Relaxed structures: WMo9Ge4Si2

One point defect at a time was put into WMo9Ge4Si2: Mo vacancy (site 2 of 8); W-on-Mo antisite (site 2 of 8); Mo vacancy (site 5 of 8). The perfect cell has 32 atoms. Its lattice was held, and the atoms relaxed.

WMo9Ge4Si2 (P1), relaxed in r2SCAN:
32
Lattice="6.9161 -2.4704 0.0051 0.0051 2.4704 6.9207 0 -9.8816 0" pbc="T T T"
Ge 6.907 -11.117 0.005
Ge 6.907 -8.646 0.005
Ge 6.907 -6.176 0.005
Ge 6.907 -3.705 0.005
Mo 2.113 -7.411 1.075
Mo 4.774 -7.411 1.067
Mo 2.113 -2.47 1.075
Mo 4.774 -2.471 1.067
Si 3.461 -9.882 1.151
Si 3.461 -4.941 1.151
Mo 5.878 -9.882 2.126
Mo 1.073 -4.942 2.118
Mo 5.878 -4.941 2.126
Mo 1.073 -0.001 2.118
Mo 3.44 -8.649 3.448
Mo 3.44 -6.174 3.447
Mo 3.44 -3.708 3.448
Mo 3.44 -1.233 3.447
Si 1.156 -7.411 3.46
Ge 5.776 -7.411 3.47
Si 1.156 -2.471 3.46
Ge 5.776 -2.47 3.47
Mo 5.91 -9.881 4.771
W 1.071 -4.94 4.784
Mo 5.91 -4.94 4.771
W 1.071 0 4.784
Ge 3.481 -4.941 5.788
Ge 3.481 0 5.788
Mo 2.113 -7.411 5.874
Mo 4.78 -7.412 5.902
Mo 2.113 -2.47 5.874
Mo 4.78 -2.471 5.902

WMo9Ge4Si2 (P1), relaxed in PBEsol:
32
Lattice="6.8846 -2.4583 0.005 0.005 2.4583 6.8885 0 -9.8334 0" pbc="T T T"
Ge 6.876 -11.063 0.007
Ge 6.876 -8.604 0.006
Ge 6.876 -6.146 0.007
Ge 6.876 -3.687 0.006
Si 3.445 -9.834 1.141
Mo 2.1 -7.375 1.07
Mo 4.758 -7.375 1.064
Si 3.445 -4.917 1.141
Mo 2.1 -2.458 1.07
Mo 4.758 -2.459 1.064
Mo 5.847 -9.834 2.114
Mo 1.069 -4.917 2.104
Mo 5.847 -4.917 2.114
Mo 1.069 -0.001 2.104
Mo 3.425 -8.606 3.432
Si 1.145 -7.375 3.442
Mo 3.424 -6.144 3.431
Mo 3.425 -3.69 3.432
Si 1.145 -2.458 3.442
Mo 3.424 -1.227 3.431
Ge 5.753 -7.375 3.453
Ge 5.753 -2.458 3.453
Mo 5.877 -9.833 4.756
W 1.068 -4.916 4.766
Mo 5.877 -4.916 4.756
W 1.068 0 4.766
Mo 2.101 -7.375 5.844
Ge 3.466 -4.917 5.766
Mo 2.101 -2.458 5.844
Ge 3.466 0 5.766
Mo 4.763 -7.375 5.87
Mo 4.763 -2.459 5.87

A neutral Mo vacancy (site 2 of 8) in WMo9Ge4Si2 (P1), 32-atom cell, relaxed in r2SCAN:
31
Lattice="6.9161 -2.4704 0.0051 0.0051 2.4704 6.9207 0 -9.8816 0" pbc="T T T"
Ge 0.038 -8.643 0.002
Ge 6.848 -8.629 0.046
Ge 6.814 -6.2 0.045
Mo 4.765 -2.473 1.04
Si 3.494 -9.856 1.129
Mo 2.122 -7.42 1.143
Mo 2.135 -2.478 1.061
Si 3.472 -4.964 1.181
Mo 5.91 -9.951 2.105
Mo 1.051 -4.914 2.119
Mo 5.878 -4.868 2.108
Mo 1.076 -0.035 2.145
Ge 5.713 -7.408 3.248
Mo 3.415 -8.645 3.396
Mo 3.422 -6.166 3.449
Mo 3.45 -1.238 3.434
Si 1.125 -7.4 3.496
Mo 3.445 -3.709 3.48
Si 1.152 -2.476 3.481
Ge 5.784 -2.473 3.461
Mo 5.89 -9.869 4.793
Mo 5.88 -4.955 4.798
W 1.072 -4.927 4.783
W 1.072 -0.019 4.802
Mo 4.845 -7.425 5.83
Ge 3.473 0.015 5.762
Mo 2.14 -7.389 5.862
Ge 3.529 -4.944 5.906
Mo 2.128 -2.491 5.905
Mo 4.791 -2.449 5.899
Ge 0.026 1.234 6.914

A neutral Mo vacancy (site 2 of 8) in WMo9Ge4Si2 (P1), 32-atom cell, relaxed in PBEsol:
31
Lattice="6.8846 -2.4583 0.005 0.005 2.4583 6.8885 0 -9.8334 0" pbc="T T T"
Ge 0.033 -8.601 0.003
Ge 6.81 -8.586 0.047
Ge 6.777 -6.171 0.047
Mo 4.747 -2.461 1.039
Si 3.481 -9.796 1.117
Mo 2.104 -7.382 1.131
Mo 2.12 -2.469 1.057
Si 3.461 -4.95 1.169
Mo 5.878 -9.899 2.1
Mo 1.056 -4.891 2.102
Mo 5.851 -4.849 2.101
Mo 1.076 -0.034 2.127
Ge 5.69 -7.373 3.225
Mo 3.4 -8.603 3.388
Mo 3.408 -6.134 3.444
Ge 5.762 -2.46 3.443
Mo 3.435 -1.231 3.416
Si 1.119 -7.362 3.475
Mo 3.431 -3.692 3.468
Si 1.145 -2.466 3.461
Mo 5.859 -9.82 4.772
W 1.071 -4.903 4.768
Mo 5.853 -4.931 4.771
W 1.068 -0.018 4.784
Ge 3.458 0.011 5.742
Mo 2.125 -7.356 5.833
Mo 4.822 -7.391 5.797
Ge 3.528 -4.917 5.898
Mo 2.11 -2.476 5.873
Mo 4.772 -2.435 5.865
Ge 0.023 1.228 6.884

A neutral W-on-Mo antisite (site 2 of 8) in WMo9Ge4Si2 (P1), 32-atom cell, relaxed in r2SCAN:
32
Lattice="6.9161 -2.4704 0.0051 0.0051 2.4704 6.9207 0 -9.8816 0" pbc="T T T"
Ge 6.907 -11.117 0.005
Ge 6.906 -3.705 0.006
Mo 2.121 -7.41 1.071
W 4.775 -7.412 1.075
Mo 2.111 -2.471 1.075
Mo 4.776 -2.47 1.065
Si 3.458 -9.883 1.154
Si 3.458 -4.94 1.15
Mo 5.875 -9.871 2.118
Mo 5.873 -4.951 2.12
Mo 1.072 -4.942 2.12
Mo 1.072 -0.001 2.119
Mo 3.443 -8.648 3.447
Mo 3.442 -6.175 3.445
Mo 3.44 -3.707 3.446
Mo 3.44 -1.234 3.447
Si 1.154 -7.412 3.458
Ge 5.78 -7.413 3.483
Si 1.153 -2.47 3.458
Ge 5.774 -2.468 3.468
Mo 5.909 -9.881 4.776
W 1.074 -4.943 4.784
Mo 5.909 -4.94 4.774
W 1.069 0.002 4.78
Ge 3.48 -4.94 5.783
Ge 3.481 -0.001 5.788
Mo 2.111 -7.413 5.876
Mo 4.776 -7.406 5.908
Mo 2.113 -2.468 5.872
Mo 4.78 -2.477 5.906
Ge 6.92 -6.176 6.922
Ge 6.919 -3.705 6.923

A neutral W-on-Mo antisite (site 2 of 8) in WMo9Ge4Si2 (P1), 32-atom cell, relaxed in PBEsol:
32
Lattice="6.8846 -2.4583 0.005 0.005 2.4583 6.8885 0 -9.8334 0" pbc="T T T"
Ge 6.875 -11.063 0.007
Ge 6.875 -3.687 0.007
Si 3.441 -9.838 1.143
Mo 2.107 -7.374 1.066
W 4.758 -7.376 1.072
Si 3.441 -4.912 1.139
Mo 2.099 -2.459 1.071
Mo 4.76 -2.458 1.063
Mo 5.844 -9.824 2.106
Mo 1.067 -4.917 2.106
Mo 5.843 -4.927 2.108
Mo 1.068 -0.001 2.105
Mo 3.427 -8.605 3.431
Si 1.143 -7.376 3.441
Mo 3.427 -6.145 3.429
Mo 3.425 -3.688 3.43
Si 1.142 -2.458 3.441
Mo 3.425 -1.228 3.432
Ge 5.758 -7.377 3.467
Ge 5.751 -2.457 3.451
Mo 5.877 -9.833 4.76
W 1.071 -4.918 4.766
Mo 5.877 -4.916 4.759
W 1.066 0.002 4.762
Mo 2.099 -7.377 5.846
Ge 3.464 -4.917 5.759
Mo 2.102 -2.456 5.842
Ge 3.466 0 5.766
Mo 4.76 -7.37 5.876
Mo 4.764 -2.464 5.874
Ge 0.005 -3.687 6.886
Ge 0.005 -1.229 6.887

A neutral Mo vacancy (site 5 of 8) in WMo9Ge4Si2 (P1), 32-atom cell, relaxed in r2SCAN:
31
Lattice="6.9161 -2.4704 0.0051 0.0051 2.4704 6.9207 0 -9.8816 0" pbc="T T T"
Ge 0.043 -8.664 0.112
Ge 0.045 -1.213 0.086
Mo 2.089 -2.552 1.03
Mo 4.776 -7.397 1.075
Mo 2.095 -7.322 1.089
Si 3.446 -4.941 1.132
Mo 4.81 -2.477 1.088
Si 3.277 -9.878 1.194
Mo 5.795 -9.843 2.09
Mo 5.878 -4.972 2.1
Mo 1.039 -4.938 2.144
Si 1.119 -7.445 3.441
Mo 3.483 -3.711 3.433
Si 1.195 -2.444 3.434
Ge 5.911 -2.447 3.4
Mo 3.433 -1.238 3.444
Mo 3.351 -8.658 3.464
Ge 5.731 -7.445 3.49
Mo 3.418 -6.17 3.451
Mo 5.921 -4.93 4.716
Mo 5.924 -9.894 4.783
W 1.056 -4.947 4.771
W 1.136 0.011 4.801
Ge 3.493 -4.958 5.793
Ge 3.53 0.013 5.807
Mo 2.118 -7.392 5.909
Mo 4.795 -7.413 5.925
Mo 2.142 -2.492 5.868
Mo 4.801 -2.472 5.852
Ge 6.903 -6.174 6.9
Ge 6.911 -3.704 6.876

A neutral Mo vacancy (site 5 of 8) in WMo9Ge4Si2 (P1), 32-atom cell, relaxed in PBEsol:
31
Lattice="6.8846 -2.4583 0.005 0.005 2.4583 6.8885 0 -9.8334 0" pbc="T T T"
Ge 0.043 -8.622 0.119
Ge 0.045 -1.206 0.094
Mo 2.087 -2.534 1.025
Mo 4.759 -7.365 1.07
Mo 2.09 -7.293 1.081
Si 3.432 -4.92 1.117
Mo 4.781 -2.463 1.083
Si 3.25 -9.829 1.187
Mo 5.761 -9.794 2.081
Mo 5.846 -4.95 2.091
Mo 1.038 -4.912 2.13
Mo 3.343 -8.613 3.449
Si 1.106 -7.416 3.417
Mo 3.401 -6.14 3.434
Mo 3.469 -3.691 3.416
Si 1.181 -2.422 3.414
Ge 5.9 -2.438 3.37
Mo 3.429 -1.234 3.43
Ge 5.709 -7.407 3.475
Mo 5.887 -4.91 4.708
Mo 5.893 -9.844 4.774
W 1.053 -4.922 4.754
W 1.127 0.012 4.783
Ge 3.476 -4.932 5.768
Mo 2.126 -2.479 5.832
Mo 4.791 -2.458 5.816
Ge 3.511 0.012 5.78
Mo 2.102 -7.354 5.87
Mo 4.773 -7.378 5.901
Ge 6.881 -3.686 6.849
Ge 6.875 -6.145 6.873
